Tetragonal Mg2Hf3Cu from first principles

This crystal was derived from Mg2Sc3Cu (P4/mmm) by replacing Sc by Hf.

Method
Our DFT code relaxed the cell in r2SCAN, with our DFT code's soft PAW datasets, plane waves to 500 eV, Gaussian smearing of 0.1 eV. A copy was also relaxed with PBEsol (our DFT code).

Computing times, on virtual CPUs of a shared AMD EPYC server
Method | k-points | One run
r2SCAN (our DFT code) | 11×11×3 | 41 s on 1 CPU
PBEsol (our DFT code) | 11×11×3 | 26 s on 1 CPU
r2SCAN+SOC (our DFT code) | 11×11×3 | 75 s on 1 CPU
MS-PBEl (VASP) | 11×11×3 | not given
HSE06 (our DFT code) | 9×9×3 | 40 s on 4 CPUs
One run is the wall time to compute the 6-atom cell from scratch, at fixed geometry with those k-points, plus any analysis of its bands, orbitals and charges, which differs between methods.

The plasma energy is the unscreened one, from the bands' slopes on the Fermi surface, which was sampled on a fine grid of its own, and not on the k-mesh. It is not the plasmon's energy, which is shifted by transitions between bands. Among metals that have been measured, Drude fits to optical data mostly come within 10% of such values for simple and noble metals. They are up to about 40% lower for transition metals and their compounds, and lower still for strongly correlated ones. The mean over directions is a root mean square, and can be far from the value in any one direction: here the values in the basal plane and along c differ by a factor of up to 2.5. Spin-orbit coupling can matter with Hf: in tests on metals with 5d elements, it lowered the plasma energy by 5% typically and 17% at most. The product ρλ of resistivity and mean free path follows from the Fermi surface alone, which was sampled on a fine grid of its own, and not on the k-mesh. It assumes one mean free path λ for all electrons, and gives neither ρ nor λ by itself. The smaller it is, the less resistivity a thin film's or wire's surfaces add. As a guide to real films it is rough: among metals that have been measured, fits to resistivity against thickness match it for some, and are larger for most, at times tenfold. The mean over directions is a harmonic one, and can be far from the value in any one direction: here the values in the basal plane and along c differ by a factor of up to 7.3. Spin-orbit coupling can matter with Hf: in tests on W and Pt, it raised ρλ by 10 to 25%.

Structure
The crystal is tetragonal (P4/mmm). Its primitive cell in POSCAR format:
Mg2Hf3Cu
1.0
3.0512 0 0
0 3.0512 0
0 0 12.8373
Mg Hf Cu
2 3 1
Direct
0.5 0.5 0.1787
0.5 0.5 0.8213
0 0 0
0 0 0.3612
0 0 0.6388
0.5 0.5 0.5

Properties
Property | Method and value
Formation energy (eV/atom) | r2SCAN gives 0.122, PBEsol gives 0.107
Volume per atom (Å³) | r2SCAN gives 19.92, PBEsol gives 19.43
Drude plasma energy (mean over directions), in eV | r2SCAN gives 4.46, PBEsol gives 4.52
Resistivity times mean free path, ρλ (mean over directions), in 10⁻¹⁶ Ω m² | r2SCAN gives 10.7, PBEsol gives 10.1

It has no band gap in r2SCAN, and the states at the Fermi level are mainly Hf d. It has none in HSE06 either.

Stability
At 0 K, PBEsol finds almost no stiffness against one strain. In r2SCAN it is unstable against its elements.